Relaxed structures: NbSiC2

One point defect at a time was put into NbSiC2: C vacancy (next to 4 Nb); Nb vacancy (site 1 of 2). The perfect cell has 32 atoms. Its lattice was held, and the atoms relaxed.

NbSiC2 (P3m1), relaxed in LDA (VASP):
{"group": "P3m1", "cell": {"a": 3.18, "c": 10.896}, "sites": [["C", "1a", 0, 0, 0.5217], ["C", "1a", 0, 0, 0.9745], ["C", "1b", "1/3", "2/3", 0.2492], ["C", "1c", "2/3", "1/3", 0.748], ["Nb", "1a", 0, 0, 0.3236], ["Nb", "1b", "1/3", "2/3", 0.0598], ["Si", "1a", 0, 0, 0.8001], ["Si", "1c", "2/3", "1/3", 0.571]]}

A neutral C vacancy (next to 4 Nb) in NbSiC2 (P3m1), 32-atom cell, relaxed in LDA (VASP):
{"group": "P3m1", "cell": {"a": 6.361, "c": 10.896}, "sites": [["C", "1a", 0, 0, 0.0191], ["C", "1a", 0, 0, 0.4772], ["C", "1c", "2/3", "1/3", 0.255], ["C", "3d", 0.0028, 0.5014, 0.4849], ["C", "3d", 0.1666, 0.3331, 0.2518], ["C", "3d", 0.3441, 0.172, 0.741], ["C", "3d", 0.5022, 0.0044, 0.0235], ["Nb", "1a", 0, 0, 0.6689], ["Nb", "1b", "1/3", "2/3", 0.9434], ["Nb", "3d", 0.0435, 0.5218, 0.6891], ["Nb", "3d", 0.3338, 0.1669, 0.9329], ["Si", "1a", 0, 0, 0.1975], ["Si", "1c", "2/3", "1/3", 0.436], ["Si", "3d", 0.1687, 0.3374, 0.4307], ["Si", "3d", 0.5003, 0.0006, 0.1997]]}

A neutral Nb vacancy (site 1 of 2) in NbSiC2 (P3m1), 32-atom cell, relaxed in LDA (VASP):
{"group": "P3m1", "cell": {"a": 6.361, "c": 10.896}, "sites": [["C", "1a", 0, 0, 0.7438], ["C", "1b", "1/3", "2/3", 0.2535], ["C", "1c", "2/3", "1/3", 0.0273], ["C", "1c", "2/3", "1/3", 0.4793], ["C", "3d", 0.0012, 0.5006, 0.7508], ["C", "3d", 0.1668, 0.3336, 0.4804], ["C", "3d", 0.1766, 0.3533, 0.0255], ["C", "3d", 0.3324, 0.1662, 0.252], ["Nb", "1c", "2/3", "1/3", 0.6742], ["Nb", "3d", 0.0023, 0.5011, 0.944], ["Nb", "3d", 0.1642, 0.3285, 0.6776], ["Si", "1b", "1/3", "2/3", 0.4271], ["Si", "1c", "2/3", "1/3", 0.2005], ["Si", "3d", 0.1673, 0.3345, 0.1964], ["Si", "3d", 0.3311, 0.1656, 0.4274]]}
